Relaxed structures: Be2F3I

A uniaxial stress strained Be2F3I along [010]. Positive strain is tensile. Indices refer to the conventional cell of the ordered crystal (Cm). The atoms and the rest of the lattice relaxed, so that the only stress is the imposed one.

Be2F3I (Cm), relaxed in PBEsol+D3(BJ) (GPAW):
{"group": "Cm", "cell": {"a": 11.063, "b": 4.646, "c": 4.55, "beta": 110.46}, "sites": [["Be", "4b", 0.4927, 0.2643, 0.9826], ["F", "2a", 0.0447, 0, 0.8058], ["F", "2a", 0.4142, 0, 0.7984], ["F", "2a", 0.4189, 0.5, 0.1074], ["I", "2a", 0.1579, 0.5, 0.3856]]}

Be2F3I (Cm), +0.5% uniaxial strain along [010], relaxed in HSE06+D3 (VASP):
{"group": "Cm", "cell": {"a": 11.617, "b": 4.652, "c": 4.773, "beta": 109.87}, "sites": [["Be", "4b", 0.0079, 0.2344, 0.016], ["F", "2a", 0.0736, 0, 0.888], ["F", "2a", 0.0804, 0.5, 0.1789], ["F", "2a", 0.4637, 0.5, 0.1923], ["I", "2a", 0.3455, 0, 0.6464]]}

Be2F3I (Cm), +0.5% uniaxial strain along [010], relaxed in rev-vdW-DF2 (VASP):
{"group": "Cm", "cell": {"a": 11.184, "b": 4.701, "c": 4.639, "beta": 110.27}, "sites": [["Be", "4b", 0.4919, 0.2654, 0.9815], ["F", "2a", 0.042, 0, 0.8065], ["F", "2a", 0.4167, 0, 0.8075], ["F", "2a", 0.4207, 0.5, 0.1074], ["I", "2a", 0.158, 0.5, 0.3782]]}

Be2F3I (Cm), +0.5% uniaxial strain along [010], relaxed in r2SCAN+D3(BJ) (VASP):
{"group": "Cm", "cell": {"a": 11.234, "b": 4.662, "c": 4.592, "beta": 110.7}, "sites": [["Be", "4b", 0.4916, 0.2657, 0.9807], ["F", "2a", 0.0396, 0, 0.8031], ["F", "2a", 0.4169, 0, 0.8079], ["F", "2a", 0.4224, 0.5, 0.1093], ["I", "2a", 0.1589, 0.5, 0.3807]]}

Be2F3I (Cm), +1% uniaxial strain along [010], relaxed in HSE06+D3 (VASP):
{"group": "Cm", "cell": {"a": 11.601, "b": 4.675, "c": 4.769, "beta": 109.94}, "sites": [["Be", "4b", 0.0079, 0.234, 0.0163], ["F", "2a", 0.0738, 0, 0.889], ["F", "2a", 0.0801, 0.5, 0.1787], ["F", "2a", 0.4635, 0.5, 0.1919], ["I", "2a", 0.3457, 0, 0.6455]]}

Be2F3I (Cm), +1% uniaxial strain along [010], relaxed in rev-vdW-DF2 (VASP):
{"group": "Cm", "cell": {"a": 11.17, "b": 4.724, "c": 4.635, "beta": 110.3}, "sites": [["Be", "4b", 0.4918, 0.2657, 0.9811], ["F", "2a", 0.0421, 0, 0.8067], ["F", "2a", 0.417, 0, 0.8081], ["F", "2a", 0.4206, 0.5, 0.1068], ["I", "2a", 0.1579, 0.5, 0.3786]]}

Be2F3I (Cm), +1% uniaxial strain along [010], relaxed in r2SCAN+D3(BJ) (VASP):
{"group": "Cm", "cell": {"a": 11.216, "b": 4.685, "c": 4.589, "beta": 110.72}, "sites": [["Be", "4b", 0.4915, 0.266, 0.9804], ["F", "2a", 0.0397, 0, 0.8034], ["F", "2a", 0.4172, 0, 0.8084], ["F", "2a", 0.4223, 0.5, 0.1087], ["I", "2a", 0.1588, 0.5, 0.3812]]}

Be2F3I (Cm), +1.5% uniaxial strain along [010], relaxed in HSE06+D3 (VASP):
{"group": "Cm", "cell": {"a": 11.592, "b": 4.698, "c": 4.765, "beta": 110.07}, "sites": [["Be", "4b", 0.008, 0.2337, 0.0166], ["F", "2a", 0.0741, 0, 0.8902], ["F", "2a", 0.0797, 0.5, 0.1788], ["F", "2a", 0.4632, 0.5, 0.1913], ["I", "2a", 0.3459, 0, 0.644]]}

Be2F3I (Cm), +1.5% uniaxial strain along [010], relaxed in rev-vdW-DF2 (VASP):
{"group": "Cm", "cell": {"a": 11.142, "b": 4.748, "c": 4.636, "beta": 110.32}, "sites": [["Be", "4b", 0.4917, 0.2661, 0.9808], ["F", "2a", 0.0424, 0, 0.8072], ["F", "2a", 0.4173, 0, 0.8086], ["F", "2a", 0.4203, 0.5, 0.1058], ["I", "2a", 0.1578, 0.5, 0.3793]]}

Be2F3I (Cm), +1.5% uniaxial strain along [010], relaxed in r2SCAN+D3(BJ) (VASP):
{"group": "Cm", "cell": {"a": 11.2, "b": 4.708, "c": 4.586, "beta": 110.74}, "sites": [["Be", "4b", 0.4914, 0.2664, 0.9801], ["F", "2a", 0.0399, 0, 0.8036], ["F", "2a", 0.4176, 0, 0.8089], ["F", "2a", 0.4222, 0.5, 0.1082], ["I", "2a", 0.1586, 0.5, 0.3817]]}

Be2F3I (Cm), +1.5% uniaxial strain along [010], relaxed in PBEsol+D3(BJ) (GPAW):
{"group": "Cm", "cell": {"a": 11.004, "b": 4.716, "c": 4.541, "beta": 110.5}, "sites": [["Be", "4b", 0.4925, 0.2653, 0.9817], ["F", "2a", 0.0454, 0, 0.8069], ["F", "2a", 0.4151, 0, 0.8001], ["F", "2a", 0.4183, 0.5, 0.1052], ["I", "2a", 0.1573, 0.5, 0.3869]]}

Be2F3I (Cm), +1.5% uniaxial strain along [010], other dimensions held, relaxed in HSE06+D3 (VASP):
{"group": "Cm", "cell": {"a": 11.643, "b": 4.698, "c": 4.776, "beta": 109.98}, "sites": [["Be", "4b", 0.008, 0.2337, 0.0164], ["F", "2a", 0.0734, 0, 0.889], ["F", "2a", 0.0795, 0.5, 0.1774], ["F", "2a", 0.464, 0.5, 0.1919], ["I", "2a", 0.346, 0, 0.6465]]}

Be2F3I (Cm), +1.5% uniaxial strain along [010], other dimensions held, relaxed in rev-vdW-DF2 (VASP):
{"group": "Cm", "cell": {"a": 11.198, "b": 4.748, "c": 4.642, "beta": 110.24}, "sites": [["Be", "4b", 0.4917, 0.2661, 0.981], ["F", "2a", 0.042, 0, 0.8072], ["F", "2a", 0.4177, 0, 0.8094], ["F", "2a", 0.4207, 0.5, 0.1062], ["I", "2a", 0.1572, 0.5, 0.3777]]}

Be2F3I (Cm), +1.5% uniaxial strain along [010], other dimensions held, relaxed in r2SCAN+D3(BJ) (VASP):
{"group": "Cm", "cell": {"a": 11.257, "b": 4.708, "c": 4.594, "beta": 110.71}, "sites": [["Be", "4b", 0.4915, 0.2664, 0.9802], ["F", "2a", 0.0394, 0, 0.8035], ["F", "2a", 0.4179, 0, 0.8097], ["F", "2a", 0.4226, 0.5, 0.1085], ["I", "2a", 0.1582, 0.5, 0.3803]]}
